Computed properties of Hf5NbN6 (P2/m)

Hf5NbN6 was modelled from Hf5ZrN6 (P2/m; itself made from HfN by substitution) by replacing Zr by Nb.

How was it computed?
The geometry is from PBEsol (VASP, 520 eV cutoff) under symmetry constraints. Values from the machine-learned potential PET-OMat-S and r2SCAN (VASP) follow a separate relaxation.

Computing times, on virtual CPUs of a shared server
Method | k-points | One run
PBEsol (VASP) | 6×9×4 | 3.3 min on 2 CPUs
r2SCAN (VASP) | 6×9×4 | 3 min on 6 CPUs
PET-OMat-S | n/a | under 1 s on 1 CPU
One run is the wall time to compute the 12-atom cell from scratch, at fixed geometry with those k-points, plus any analysis of its bands, orbitals and charges, which differs between methods.

The density of states is a broadened average over interpolated bands, and can be 20% or more from the value at the Fermi level itself.

What does the calculation predict?
Property | PBEsol | PET-OMat-S | r2SCAN
Formation energy (eV/atom) | −1.866 | −1.683 | n/a
Volume per atom (Å³) | 11.19 | 11.57 | 11.43
Bulk modulus (GPa) | n/a | 256 | n/a
Density of states within 0.4 eV of E_F (states/eV per atom) | 0.30 | n/a | 0.28

It has no band gap in PBEsol, and the states at the Fermi level are mainly Hf d and Nb d.

What is known of its stability?
At 0 K, PET-OMat-S finds no imaginary vibration in a supercell of 24 atoms.

Where are the atoms?
{"space_group": "P2/m (No. 10)", "abc_angstrom": [5.492, 3.162, 7.736], "angles": [90, 90.05, 90], "sites": [["N", "1g", 0.5, 0, 0.5], ["N", "1f", 0, 0.5, 0.5], ["N", "2m", 0.1602, 0, 0.8324], ["N", "2n", 0.3271, 0.5, 0.168], ["Nb", "1d", 0.5, 0, 0], ["Hf", "2m", 0.1695, 0, 0.3339], ["Hf", "2n", 0.6628, 0.5, 0.3262], ["Hf", "1b", 0, 0.5, 0]]}